Computed properties of TiMo2TaO8 (Pmm2)

This crystal was derived from TiMo2TaS8 (Pmm2; itself made from MoS2 by substitution) by replacing S by O.

r2SCAN+rVV10: meta-GGA DFT (our DFT code), gave the structure
rVV10: plane-wave DFT (our DFT code), relaxed for itself

Computing times, on virtual CPUs of a shared Intel Xeon (Granite Rapids) server
Method | k-points | One run
r2SCAN+rVV10 (our DFT code) | 12×3×7 | 3 min on 1 CPU
r2SCAN+rVV10 (VASP) | 12×3×7 | not given
rVV10 (our DFT code) | 12×3×7 | 1.9 min on 1 CPU
One run is the wall time to compute the 12-atom cell from scratch, at fixed geometry with those k-points, plus any analysis of its bands, orbitals and charges, which differs between methods.

The density of states is a broadened average over interpolated bands, and can be 20% or more from the value at the Fermi level itself.

Property | Method and value
Formation energy (eV/atom) | r2SCAN+rVV10 gives −2.305, rVV10 gives −2.232
Volume per atom (Å³) | r2SCAN+rVV10 gives 11.48, rVV10 gives 11.85
Density of states within 0.4 eV of E_F (states/eV per atom) | r2SCAN+rVV10 gives 0.33, rVV10 gives 0.39

It has no band gap in r2SCAN+rVV10, and the states at the Fermi level are mainly Mo d and O p.

data_TiMo2TaO8
_symmetry_space_group_name_H-M 'Pmm2'
_symmetry_Int_Tables_number 25
_cell_length_a 2.851
_cell_length_b 9.667
_cell_length_c 4.999
_cell_angle_alpha 90
_cell_angle_beta 90
_cell_angle_gamma 90
loop_
_atom_site_label
_atom_site_fract_x
_atom_site_fract_y
_atom_site_fract_z
O1 0 0.1228 0.6681
O2 0.5 0.3807 0.8341
O3 0.5 0.1232 0.1671
O4 0 0.3814 0.3327
Ti1 0.5 0.5 0.174
Mo1 0 0.5 0.6546
Mo2 0.5 0 0.8354
Ta1 0 0 0.332